Relaxed structures: SnGe2C

In SnGe2C, every Sn atom was replaced by Si or Pb. Each began in the structure of SnGe2C, and the atoms and the lattice relaxed within its symmetry.

SiGe2C (P-6m2), unstable to distortion according to a learned potential, relaxed in PBE:
{"group": "P-6m2", "cell": {"a": 3.034, "c": 16.184}, "sites": [["C", "2g", 0, 0, 0.3866], ["Ge", "2g", 0, 0, 0.2602], ["Ge", "2h", "1/3", "2/3", 0.0843], ["Si", "2i", "2/3", "1/3", 0.4248]]}
